Relaxed structures: PbTiO3

In PbTiO3, every Pb atom was replaced by Mg, Ge, Sr or Ba. Each began in the structure of PbTiO3, and the atoms and the lattice relaxed within its symmetry.

SrTiO3 (P4mm), relaxed in PBE (Quantum ESPRESSO):
{"group": "P4mm", "cell": {"a": 3.923, "c": 3.977}, "sites": [["O", "1b", 0.5, 0.5, 0.0251], ["O", "2c", 0, 0.5, 0.5254], ["Sr", "1a", 0, 0, 0.0561], ["Ti", "1b", 0.5, 0.5, 0.5582]]}
